Relaxed structures: Ba3Gd4O9

One point defect at a time was put into Ba3Gd4O9: Gd vacancy (site 1 of 4); Gd vacancy (site 3 of 4). The perfect cell has 32 atoms. Its lattice was held, and the atoms relaxed.

Ba3Gd4O9 (R3), spin-polarized, relaxed in PBEsol:
{"group": "R3", "cell": {"a": 6.111, "c": 25.648}, "sites": [["Ba", "3a", 0, 0, 0.0016], ["Ba", "3a", 0, 0, 0.4261], ["Ba", "3a", 0, 0, 0.8337], ["Gd", "3a", 0, 0, 0.135], ["Gd", "3a", 0, 0, 0.2615], ["Gd", "3a", 0, 0, 0.5733], ["Gd", "3a", 0, 0, 0.6987], ["O", "9b", 0.0025, 0.5769, 0.4173], ["O", "9b", 0.0107, 0.4346, 0.8594], ["O", "9b", 0.0935, 0.3497, 0.305]]}

Ba3Gd4O9 (R3), spin-polarized, relaxed in r2SCAN:
{"group": "R3", "cell": {"a": 6.165, "c": 25.823}, "sites": [["Ba", "3a", 0, 0, 0.1662], ["Ba", "3a", 0, 0, 0.576], ["Ba", "3a", 0, 0, 0.9987], ["Gd", "3a", 0, 0, 0.3011], ["Gd", "3a", 0, 0, 0.4269], ["Gd", "3a", 0, 0, 0.7385], ["Gd", "3a", 0, 0, 0.8649], ["O", "9b", 0.0154, 0.4298, 0.0279], ["O", "9b", 0.0941, 0.7589, 0.9161], ["O", "9b", 0.1031, 0.3445, 0.4737]]}

A neutral Gd vacancy (site 1 of 4) in Ba3Gd4O9 (R3), 32-atom cell, spin-polarized, relaxed in PBEsol:
31
Lattice="3.0553 -5.292 0 -3.0553 -5.292 0 0 -3.528 -17.0989" pbc="T T T"
Ba 0 -3.528 -16.951
Ba 0 -10.584 -15.598
O 1.334 -8.638 -14.761
O -2.037 -7.42 -14.761
O 0.703 -5.11 -14.761
Gd 0 -3.528 -13.487
Ba 0 -7.056 -13.224
O -1.373 -9.122 -11.944
O 2.475 -7.212 -11.944
O -1.103 -4.834 -11.944
Gd 0 -10.584 -10.942
Gd 0 -3.528 -10.296
O -1.192 -9.385 -9.218
O 2.613 -6.924 -9.218
O -1.42 -4.859 -9.218
Ba 0 -7.056 -8.576
Gd 0 -10.584 -7.673
O 0.412 -8.816 -6.401
O -1.73 -6.533 -6.401
O 1.318 -5.819 -6.401
Ba 0 -3.528 -5.844
Gd 0 -7.056 -5.143
Ba 0 -10.584 -4.052
O 1.315 -8.262 -3.656
O -1.702 -7.591 -3.656
O 0.387 -5.315 -3.656
Gd 0 -7.056 -2.06
Gd 0 -3.528 -2.092
O -1.118 -8.591 -1.003
O 1.889 -7.257 -1.003
O -0.771 -5.32 -1.003

A neutral Gd vacancy (site 1 of 4) in Ba3Gd4O9 (R3), 32-atom cell, spin-polarized, relaxed in r2SCAN:
31
Lattice="3.0825 -5.339 0 -3.0825 -5.339 0 0 -3.5594 -17.2155" pbc="T T T"
Ba 0 -3.559 -17.081
Ba 0 -10.678 -15.718
O 1.35 -8.677 -14.872
O -2.025 -7.508 -14.872
O 0.675 -5.17 -14.872
Gd 0 -3.559 -13.58
Ba 0 -7.119 -13.273
O -1.387 -9.221 -12.041
O 2.514 -7.269 -12.041
O -1.127 -4.866 -12.041
Gd 0 -10.678 -11.003
Gd 0 -3.559 -10.36
O -1.209 -9.471 -9.291
O 2.642 -6.99 -9.291
O -1.433 -4.896 -9.291
Ba 0 -7.119 -8.632
Gd 0 -10.678 -7.711
O 0.426 -8.891 -6.446
O -1.748 -6.602 -6.446
O 1.321 -5.863 -6.446
Ba 0 -3.559 -5.895
Gd 0 -7.119 -5.184
Ba 0 -10.678 -4.056
O 1.321 -8.338 -3.668
O -1.716 -7.653 -3.668
O 0.396 -5.365 -3.668
Gd 0 -7.119 -2.08
Gd 0 -3.559 -2.099
O -1.126 -8.66 -1.002
O 1.898 -7.323 -1.002
O -0.772 -5.373 -1.002

A neutral Gd vacancy (site 3 of 4) in Ba3Gd4O9 (R3), 32-atom cell, spin-polarized, relaxed in PBEsol:
31
Lattice="3.0553 -5.292 0 -3.0553 -5.292 0 0 -3.528 -17.0989" pbc="T T T"
Ba 0 -3.528 -16.947
Gd 0 -7.056 -16.232
O 1.367 -8.26 -14.947
O -1.726 -7.638 -14.947
O 0.359 -5.27 -14.947
Ba 0 -10.584 -14.587
Gd 0 -3.528 -13.426
Ba 0 -7.056 -12.795
O -0.491 -12.207 -12.426
O 1.651 -10.198 -12.426
O -1.16 -9.347 -12.426
Gd 0 -10.584 -10.962
O -0.932 -9.311 -9.207
O 2.419 -6.736 -9.207
O -1.487 -5.121 -9.207
Ba 0 -7.056 -8.627
Gd 0 -10.584 -7.683
O 0.461 -8.848 -6.346
O -1.783 -6.56 -6.346
O 1.321 -5.76 -6.346
Ba 0 -3.528 -6.277
Gd 0 -7.056 -5.072
Ba 0 -10.584 -4.208
O -1.254 -8.263 -3.599
O 1.673 -7.539 -3.599
O -0.418 -5.366 -3.599
Gd 0 -3.528 -2.374
Gd 0 -7.056 -1.809
O -0.458 -5.182 -0.73
O 1.662 -3.098 -0.73
O -1.203 -2.304 -0.73

A neutral Gd vacancy (site 3 of 4) in Ba3Gd4O9 (R3), 32-atom cell, spin-polarized, relaxed in r2SCAN (doubtful):
31
Lattice="3.0825 -5.339 0 -3.0825 -5.339 0 0 -3.5594 -17.2155" pbc="T T T"
Ba 0 -3.559 -17.078
Gd 0 -7.119 -16.342
O 1.379 -8.341 -15.066
O -1.748 -7.701 -15.066
O 0.37 -5.314 -15.066
Ba 0 -10.678 -14.759
Gd 0 -3.559 -13.545
Ba 0 -7.119 -12.902
O -0.502 -12.32 -12.54
O 1.673 -10.292 -12.54
O -1.171 -9.422 -12.54
Gd 0 -10.678 -11.111
O -0.932 -9.439 -9.317
O 2.475 -6.766 -9.317
O -1.543 -5.152 -9.317
Ba 0 -7.119 -8.666
Gd 0 -10.678 -7.654
O 0.481 -8.916 -6.386
O -1.797 -6.636 -6.386
O 1.316 -5.804 -6.386
Ba 0 -3.559 -6.086
Gd 0 -7.119 -5.1
Ba 0 -10.678 -4.181
O -1.282 -8.353 -3.622
O 1.71 -7.612 -3.622
O -0.428 -5.391 -3.622
Gd 0 -3.559 -2.361
Gd 0 -7.119 -1.82
O -0.431 -5.241 -0.722
O 1.672 -3.092 -0.722
O -1.241 -2.345 -0.722
